Monoclinic HfTiO6 from first principles

HfTiO6 was derived from HfS3 (P21/m) by replacing 50% of the Hf by Ti in an ordered pattern, then replacing S by O.

How was it computed?
We optimised the atoms and lattice with plane-wave r2SCAN+D3(BJ), keeping the symmetry. We then ran the hybrid DD-r2SCANH on the result. For comparison we relaxed it with the hybrid HSE06+D3(BJ) and rVV10.

Computing times, on virtual CPUs of a shared AMD EPYC server
Method | k-points | One run
r2SCAN+D3(BJ) | 6×9×4 | 95 s on 1 CPU
rVV10 | 6×9×4 | 51 s on 1 CPU
r2SCAN | 6×9×4 | 39 s on 1 CPU
DD-r2SCANH | 4×5×2 | 77 s on 1 CPU
HSE06+D3(BJ) | 6×9×4 | 3 min on 4 CPUs
PBEsol+DMFT (w2dynamics) | 12×10×6 | not given
One run is the wall time to compute the 8-atom cell from scratch, at fixed geometry with those k-points, plus any analysis of its bands, orbitals and charges, which differs between methods. One run of DD-r2SCANH leaves out the run for its permittivity. DMFT's k-points and times are for primitive cells, which can have fewer atoms, and one run covers its bands and all the iterations of its loop.

HSE06+D3(BJ): In tests on layered crystals, this functional made a layer's own lattice about 1% too small, and put the layers about 3% too close. DD-r2SCANH is a dielectric-dependent global hybrid on r2SCAN, whose share of exact exchange is 1/ε∞. By the cell's electronic permittivity in r2SCAN, 1/ε∞ is 23.5%.

What does the calculation predict?
Property | r2SCAN+D3(BJ) | HSE06+D3(BJ) | rVV10 | DD-r2SCANH
Band gap (eV) | 2.53 | 3.90 | 2.05 | 4.80
Formation energy (eV/atom) | −2.458 | −2.305 | −2.393 | n/a
Volume per atom (Å³) | 10.73 | 10.59 | 11.10 | n/a
Highest TO phonon at Γ (cm⁻¹) | 998 | n/a | 918 | n/a

In r2SCAN+D3(BJ) the gap is indirect; the valence edge is mainly O p; the conduction edge is mainly Ti d. Dynamical mean-field theory (PBEsol+DMFT in w2dynamics; U = 4.6 eV and J = 0.57 eV on Ti d; a static U of 8 eV on O p) describes the paramagnet at 600 K. Such results depend on U and J, and a gap is typically 0.6 eV off. The paramagnet is an insulator, whose states are 4% Ti d just below the gap and 92% just above. It has a gap of about 3.4 eV and no large unscreened d moment.

What is known of its stability?
At 0 K, r2SCAN+D3(BJ) finds no imaginary vibration at the zone centre.

Where are the atoms?
data_HfTiO6
_symmetry_space_group_name_H-M 'Pm'
_symmetry_Int_Tables_number 6
_cell_length_a 3.971
_cell_length_b 3.085
_cell_length_c 7.063
_cell_angle_alpha 90
_cell_angle_beta 97.23
_cell_angle_gamma 90
loop_
_atom_site_label
_atom_site_fract_x
_atom_site_fract_y
_atom_site_fract_z
O1 0.0139 0.5 0.831
O2 0.9968 0 0.1806
O3 0.6381 0.5 0.8324
O4 0.3572 0 0.1794
O5 0.7373 0.5 0.445
O6 0.2581 0 0.5365
Ti1 0.2138 0.5 0.3389
Hf1 0.7848 0 0.6563

Hf has 8 O at 2.11 to 2.16 Å; Ti has 8 O at 2.03 to 2.12 Å.